Relaxed structures: RhNiCu2Al4

The Ni and Cu atoms of RhNiCu2Al4 were arranged in different patterns on the sites that they share. All patterns used one cell of 16 atoms with 6 of these sites, and the atoms and the lattice relaxed.

RhNiCu2Al4 (Amm2), relaxed in r2SCAN:
{"group": "Amm2", "cell": {"a": 2.936, "b": 5.89, "c": 11.761}, "sites": [["Al", "4d", 0, 0.242, 0.5028], ["Al", "4d", 0, 0.242, 0.7471], ["Cu", "2b", 0.5, 0, 0.1255], ["Cu", "2b", 0.5, 0, 0.3714], ["Ni", "2b", 0.5, 0, 0.6244], ["Rh", "2b", 0.5, 0, 0.8789]]}

RhNiCu2Al4 (Amm2), relaxed in PBEsol:
{"group": "Amm2", "cell": {"a": 2.932, "b": 5.885, "c": 11.744}, "sites": [["Al", "4d", 0, 0.2419, 0.5027], ["Al", "4d", 0, 0.2422, 0.7472], ["Cu", "2b", 0.5, 0, 0.1253], ["Cu", "2b", 0.5, 0, 0.3713], ["Ni", "2b", 0.5, 0, 0.6245], ["Rh", "2b", 0.5, 0, 0.879]]}

RhNiCu2Al4 (Immm), relaxed in PBEsol:
{"group": "Immm", "cell": {"a": 5.853, "b": 5.874, "c": 11.779}, "sites": [["Al", "16o", 0.2495, 0.2499, 0.1278], ["Cu", "2a", 0, 0, 0], ["Cu", "2d", 0, 0.5, 0], ["Cu", "4i", 0, 0, 0.25], ["Ni", "4j", 0, 0.5, 0.2498], ["Rh", "2b", 0, 0.5, 0.5], ["Rh", "2c", 0, 0, 0.5]]}

RhNiCu2Al4 (Imm2), relaxed in PBEsol:
{"group": "Imm2", "cell": {"a": 5.863, "b": 5.875, "c": 11.767}, "sites": [["Al", "8e", 0.2414, 0.2429, 0.4962], ["Al", "8e", 0.2494, 0.2508, 0.7461], ["Cu", "2a", 0, 0, 0.874], ["Cu", "2b", 0, 0.5, 0.3704], ["Cu", "2b", 0, 0.5, 0.621], ["Cu", "2b", 0, 0.5, 0.8716], ["Ni", "2a", 0, 0, 0.3685], ["Ni", "2a", 0, 0, 0.6249], ["Rh", "2a", 0, 0, 0.1174], ["Rh", "2b", 0, 0.5, 0.1207]]}

RhNiCu2Al4 (Imma), relaxed in PBEsol:
{"group": "Imma", "cell": {"a": 5.844, "b": 5.896, "c": 11.764}, "sites": [["Al", "16j", 0.2497, 0.0078, 0.1278], ["Cu", "4e", 0, 0.25, 0.7497], ["Cu", "4e", 0, 0.25, 0.9965], ["Ni", "4e", 0, 0.25, 0.2494], ["Rh", "4e", 0, 0.25, 0.5034]]}
